Relaxed structures: NbWMo2S8

In NbWMo2S8, one S atom in 16 (next to 1 Mo and 2 Nb) was replaced by As, Br or Bi. All runs used one cell of 24 atoms, in which the atoms and the lattice relaxed.

NbWMo2S8 (Pmm2), relaxed in rev-vdW-DF2 (VASP):
{"group": "Pmm2", "cell": {"a": 3.211, "b": 12.164, "c": 5.564}, "sites": [["Mo", "1a", 0, 0, 0.6648], ["Mo", "1d", 0.5, 0.5, 0.8321], ["Nb", "1c", 0.5, 0, 0.1697], ["S", "2g", 0, 0.1304, 0.3378], ["S", "2g", 0, 0.372, 0.666], ["S", "2h", 0.5, 0.1282, 0.829], ["S", "2h", 0.5, 0.3722, 0.1668], ["W", "1b", 0, 0.5, 0.3342]]}

As substituting for S (next to 1 Mo and 2 Nb) in NbWMo2S8 (Pmm2), 1 in 16, relaxed in rev-vdW-DF2 (VASP):
24
Lattice="-6.4026 0 0 3.2013 0.0013 5.5556 0 12.3157 0.0028" pbc="T T T"
S -4.801 1.528 0.939
S -1.602 1.528 0.939
Mo -4.801 6.168 0.942
Mo -1.601 6.168 0.942
S -4.821 10.728 0.947
S -1.582 10.728 0.947
Mo -3.201 12.292 1.839
S -3.201 4.605 1.865
S 0 4.61 1.866
S -3.201 7.729 1.863
S 0 7.729 1.864
Mo 0 12.289 1.904
S -3.201 1.542 3.661
As 0 1.873 3.664
W -3.201 6.17 3.706
W 0 6.171 3.708
S -3.201 10.706 3.682
S 0 10.654 3.676
S -1.601 4.613 4.638
S 1.601 4.613 4.638
S -1.601 7.73 4.638
S 1.601 7.73 4.638
Nb -1.551 12.266 4.599
Nb 1.551 12.266 4.599

Br substituting for S (next to 1 Mo and 2 Nb) in NbWMo2S8 (Pmm2), 1 in 16, relaxed in rev-vdW-DF2 (VASP):
24
Lattice="-6.422 0 0 3.211 -0.0045 5.5697 0 12.3376 -0.0099" pbc="T T T"
Mo -4.815 6.206 0.929
Mo -1.607 6.206 0.929
S -4.826 10.712 0.94
S -1.595 10.712 0.94
S -4.81 1.506 0.951
S -1.612 1.506 0.951
S 0 4.647 1.845
Mo 0 12.286 1.824
S -3.211 4.641 1.852
S -3.211 7.762 1.855
S 0 7.76 1.857
Mo -3.211 12.269 1.856
S -3.211 1.53 3.686
Br 0 1.756 3.693
W -3.211 6.202 3.699
W 0 6.199 3.701
S -3.211 10.681 3.692
S 0 10.743 3.679
S -1.61 4.646 4.636
S 1.61 4.646 4.636
S -1.604 7.756 4.633
S 1.604 7.756 4.633
Nb -1.634 12.272 4.64
Nb 1.634 12.272 4.64

Bi substituting for S (next to 1 Mo and 2 Nb) in NbWMo2S8 (Pmm2), 1 in 16, relaxed in rev-vdW-DF2 (VASP):
24
Lattice="-6.3485 0 0 3.1742 -0.0217 5.5366 0 12.8784 -0.0473" pbc="T T T"
Mo -4.758 6.551 0.887
Mo -1.591 6.551 0.887
S -4.777 11.125 0.907
S -1.572 11.125 0.907
S -4.745 1.402 0.983
S -1.603 1.402 0.983
S -3.174 4.968 1.8
S 0 4.981 1.789
S -3.174 8.118 1.812
S 0 8.115 1.813
Mo -3.174 12.707 1.827
Mo 0 12.675 1.847
Bi 0 2.183 3.648
W -3.174 6.542 3.637
W 0 6.535 3.64
S 0 11.049 3.631
S -3.174 1.443 3.67
S -3.174 11.093 3.658
S -1.595 4.972 4.57
S 1.595 4.972 4.57
S -1.585 8.103 4.576
S 1.585 8.103 4.576
Nb -1.546 12.66 4.58
Nb 1.546 12.66 4.58
